MoPt7 (Fm-3m)

MoPt7 was modelled from MoRh7 (Fm-3m) by replacing Rh by Pt.

How was it computed?
r2SCAN: meta-GGA DFT (our DFT code), gave the structure
HSE06: hybrid DFT (our DFT code), relaxed for itself

Computing times, on virtual CPUs of a shared AMD EPYC server
Method | k-points | One run
r2SCAN (our DFT code) | 9×9×9 | 45 s on 1 CPU
TM (VASP) | 9×9×9 | not given
r2SCAN+D3(BJ) (our DFT code) | 9×9×9 | 31 s on 1 CPU
HISS (our DFT code) | 7×7×7 | 50 s on 8 CPUs
HSE06 (our DFT code) | 7×7×7 | 73 s on 8 CPUs
One run is the wall time to compute the 8-atom cell from scratch, at fixed geometry with those k-points, plus any analysis of its bands, orbitals and charges, which differs between methods.

The resistivity is only the part that phonons cause in a perfect, ordered crystal, by the Boltzmann equation with harmonic phonons and no thermal expansion. In tests, half of 74 compounds measured 1.1 to 2 times r2SCAN's value, or 1.2 to 2.1 times PBEsol's, in part from their defects. A quarter measured more, carbides often several times as much, and a few about a third less than was computed. Spin-orbit coupling is left out, and can matter with Pt: in tests with Ta, W, Re, Ir and Pt, leaving it out put the resistivity 4 to 36% low. With a mean free path under about 3 nm a real metal's resistivity begins to saturate. That is left out, and may be why PBEsol puts titanium's and vanadium's about 25% high. Vanadium's is 60% high in r2SCAN, which makes its coupling too strong. HSE06 tends to make a metal's bands too wide and its moments too large, so a GGA is often nearer to measurement.

Where are the atoms?
The crystal is cubic (Fm-3m). Its primitive cell in JSON:
{"lattice_angstrom": [[0.0, 3.9386, 3.9386], [3.9386, 0.0, 3.9386], [3.9386, 3.9386, 0.0]], "species": ["Mo", "Pt", "Pt", "Pt", "Pt", "Pt", "Pt", "Pt"], "fractional": [[0.0, 0.0, 0.0], [0.5, 0.5, 0.5], [0.5, 0.0, 0.0], [0.5, 0.0, 0.5], [0.0, 0.5, 0.5], [0.0, 0.5, 0.0], [0.5, 0.5, 0.0], [0.0, 0.0, 0.5]]}

What does the calculation predict?
Property | r2SCAN | HSE06
Formation energy (eV/atom) | −0.073 | −0.075
Volume per atom (Å³) | 15.27 | 15.11
Resistivity from phonons at 300 K (mean over directions), in μΩ cm | 46.5 | n/a
Bulk modulus (GPa) | n/a | 285

It has no band gap in r2SCAN, and the states at the Fermi level are mainly Pt d and Mo d. It has none in HISS or HSE06 either. The tight-binding model GFN1-xTB disagrees on the volume per atom, giving 17.87 Å³.

What is known of its stability?
At 0 K, r2SCAN finds no imaginary vibration in a supercell of 64 atoms.